Relaxed structures: TiNbCN

One point defect at a time was put into TiNbCN: C vacancy; Ti-on-Nb antisite. The perfect cell has 32 atoms. Its lattice was held, and the atoms relaxed.

A neutral C vacancy in TiNbCN (P4/mmm), 32-atom cell, relaxed in PBE (VASP):
{"group": "I4/mmm", "cell": {"a": 8.774, "c": 8.732}, "sites": [["C", "2a", 0, 0, 0], ["C", "4c", 0, 0.5, 0], ["C", "8h", 0.248, 0.248, 0.5], ["N", "16n", 0, 0.2491, 0.2506], ["Nb", "8i", 0, 0.2487, 0], ["Nb", "8j", 0, 0.2589, 0.5], ["Ti", "4d", 0, 0.5, 0.25], ["Ti", "4e", 0, 0, 0.2404], ["Ti", "8f", 0.25, 0.25, 0.25]]}

A neutral Ti-on-Nb antisite in TiNbCN (P4/mmm), 32-atom cell, relaxed in PBE (VASP):
{"group": "I4/mmm", "cell": {"a": 8.774, "c": 8.732}, "sites": [["C", "8i", 0, 0.2471, 0], ["C", "8j", 0, 0.2502, 0.5], ["N", "4d", 0, 0.5, 0.25], ["N", "4e", 0, 0, 0.2468], ["N", "8f", 0.25, 0.25, 0.25], ["Nb", "2b", 0, 0, 0.5], ["Nb", "4c", 0, 0.5, 0], ["Nb", "8h", 0.2486, 0.2486, 0], ["Ti", "2a", 0, 0, 0], ["Ti", "16n", 0, 0.2478, 0.2493]]}
